Relaxed structures: Ba2CoN2

Films of Ba2CoN2 with (001) faces were cut to different thicknesses. Each has the bulk's composition, and bare surfaces. Indices refer to the conventional cell of the ordered crystal (I4/mmm). The in-plane lattice was held at the bulk's, and all atoms relaxed.

Ba2CoN2 (I4/mmm), spin-polarized, relaxed in PBEsol (VASP):
{"group": "I4/mmm", "cell": {"a": 4.015, "c": 12.667}, "sites": [["Ba", "4e", 0, 0, 0.3583], ["Co", "2a", 0, 0, 0], ["N", "4e", 0, 0, 0.1342]]}

Ba2CoN2 (I4/mmm), spin-polarized, relaxed in LDA (our DFT code):
{"group": "I4/mmm", "cell": {"a": 3.978, "c": 12.522}, "sites": [["Ba", "4e", 0, 0, 0.3586], ["Co", "2a", 0, 0, 0], ["N", "4e", 0, 0, 0.1346]]}

Ba2CoN2 (I4/mmm), spin-polarized, relaxed in r2SCAN (our DFT code) (doubtful):
{"group": "I4/mmm", "cell": {"a": 4.116, "c": 12.98}, "sites": [["Ba", "4e", 0, 0, 0.3509], ["Co", "2a", 0, 0, 0], ["N", "4e", 0, 0, 0.1362]]}

The (001) surface of Ba2CoN2 (I4/mmm), 6.3 Å film, spin-polarized, relaxed in PBEsol (VASP):
5
Lattice="4.015 0 0 0 4.015 0 0 0 16.5914" pbc="T T F"
Ba 0 0 6.419
N 2.008 2.008 6.598
Co 2.008 2.008 8.296
N 2.008 2.008 9.994
Ba 0 0 10.172

The (001) surface of Ba2CoN2 (I4/mmm), 6.3 Å film, spin-polarized, relaxed in LDA (our DFT code):
5
Lattice="3.9777 0 0 0 3.9777 0 0 0 16.5914" pbc="T T F"
Ba 0 0 6.434
N 1.989 1.989 6.614
Co 1.989 1.989 8.296
N 1.989 1.989 9.978
Ba 0 0 10.158

The (001) surface of Ba2CoN2 (I4/mmm), 6.3 Å film, spin-polarized, relaxed in r2SCAN (our DFT code) (doubtful):
5
Lattice="4.1159 0 0 0 4.1159 0 0 0 16.5914" pbc="T T F"
Ba 0 0 6.286
N 2.058 2.058 6.531
Co 2.058 2.058 8.296
N 2.058 2.058 10.061
Ba 0 0 10.305

The (001) surface of Ba2CoN2 (I4/mmm), 12.7 Å film, spin-polarized, relaxed in PBEsol (VASP):
10
Lattice="4.015 0 0 0 4.015 0 0 0 22.9251" pbc="T T F"
Ba 0 0 6.428
N 2.008 2.008 6.596
Co 2.008 2.008 8.289
N 2.008 2.008 9.993
Ba 0 0 10.094
Ba 2.008 2.008 12.831
N 0 0 12.932
Co 0 0 14.637
N 0 0 16.33
Ba 2.008 2.008 16.497

The (001) surface of Ba2CoN2 (I4/mmm), 12.7 Å film, spin-polarized, relaxed in LDA (our DFT code):
10
Lattice="3.9777 0 0 0 3.9777 0 0 0 22.9251" pbc="T T F"
Ba 0 0 6.487
N 1.989 1.989 6.655
Co 1.989 1.989 8.331
N 1.989 1.989 10.021
Ba 0 0 10.107
Ba 1.989 1.989 12.818
N 0 0 12.905
Co 0 0 14.594
N 0 0 16.271
Ba 1.989 1.989 16.438

The (001) surface of Ba2CoN2 (I4/mmm), 12.7 Å film, spin-polarized, relaxed in r2SCAN (our DFT code) (doubtful):
10
Lattice="4.1159 0 0 0 4.1159 0 0 0 22.9251" pbc="T T F"
Ba 0 0 6.215
N 2.058 2.058 6.459
Co 2.058 2.058 8.219
N 2.058 2.058 9.991
Ba 0 0 10.155
Ba 2.058 2.058 12.771
N 0 0 12.934
Co 0 0 14.706
N 0 0 16.466
Ba 2.058 2.058 16.711

The (001) surface of Ba2CoN2 (I4/mmm), 19.0 Å film, spin-polarized, relaxed in PBEsol (VASP):
15
Lattice="4.015 0 0 0 4.015 0 0 0 29.2589" pbc="T T F"
Ba 0 0 6.429
N 2.008 2.008 6.594
Co 2.008 2.008 8.286
N 2.008 2.008 9.989
Ba 0 0 10.098
Ba 2.008 2.008 12.836
N 0 0 12.927
Co 0 0 14.629
N 0 0 16.332
Ba 2.008 2.008 16.423
Ba 0 0 19.161
N 2.008 2.008 19.27
Co 2.008 2.008 20.973
N 2.008 2.008 22.665
Ba 0 0 22.83

The (001) surface of Ba2CoN2 (I4/mmm), 19.0 Å film, spin-polarized, relaxed in LDA (our DFT code):
15
Lattice="3.9777 0 0 0 3.9777 0 0 0 29.2589" pbc="T T F"
Ba 0 0 6.525
N 1.989 1.989 6.69
Co 1.989 1.989 8.366
Ba 0 0 10.15
N 1.989 1.989 10.055
N 0 0 12.943
Ba 1.989 1.989 12.863
Co 0 0 14.629
N 0 0 16.316
Ba 1.989 1.989 16.396
Ba 0 0 19.109
N 1.989 1.989 19.204
Co 1.989 1.989 20.892
N 1.989 1.989 22.569
Ba 0 0 22.734

The (001) surface of Ba2CoN2 (I4/mmm), 19.0 Å film, spin-polarized, relaxed in r2SCAN (our DFT code) (doubtful):
15
Lattice="4.1159 0 0 0 4.1159 0 0 0 29.2589" pbc="T T F"
Ba 0 0 6.136
N 2.058 2.058 6.381
Co 2.058 2.058 8.141
N 2.058 2.058 9.913
Ba 0 0 10.076
Ba 2.058 2.058 12.694
N 0 0 12.862
Co 0 0 14.629
N 0 0 16.397
Ba 2.058 2.058 16.565
Ba 0 0 19.183
N 2.058 2.058 19.346
Co 2.058 2.058 21.118
N 2.058 2.058 22.878
Ba 0 0 23.123
